Relaxed structures: Ta8Pt

In Ta8Pt, every Ta atom was replaced by Ti, Zr, Hf or W. Each began in the structure of Ta8Pt, and the atoms and the lattice relaxed within its symmetry.

Ti8Pt (I4/mmm), unstable to distortion according to a learned potential, relaxed in PBEsol (VASP):
{"group": "I4/mmm", "cell": {"a": 9.75, "c": 3.027}, "sites": [["Pt", "2a", 0, 0, 0], ["Ti", "8h", 0.1641, 0.1641, 0.5], ["Ti", "8i", 0, 0.3332, 0]]}

Zr8Pt (I4/mmm), unstable to distortion according to a learned potential, relaxed in PBEsol (VASP):
{"group": "I4/mmm", "cell": {"a": 10.509, "c": 3.401}, "sites": [["Pt", "2a", 0, 0, 0], ["Zr", "8h", 0.1592, 0.1592, 0.5], ["Zr", "8i", 0, 0.3339, 0]]}

Zr8Pt (I4/mmm), held on the lattice of Ta8Pt, relaxed in r2SCAN (VASP):
{"group": "I4/mmm", "cell": {"a": 9.682, "c": 3.392}, "sites": [["Pt", "2a", 0, 0, 0], ["Zr", "8h", 0.1628, 0.1628, 0.5], ["Zr", "8i", 0, 0.3339, 0]]}

Zr8Pt (I4/mmm), held on the lattice of Ta8Pt, relaxed in PBEsol (VASP):
{"group": "I4/mmm", "cell": {"a": 9.618, "c": 3.364}, "sites": [["Pt", "2a", 0, 0, 0], ["Zr", "8h", 0.1632, 0.1632, 0.5], ["Zr", "8i", 0, 0.3325, 0]]}
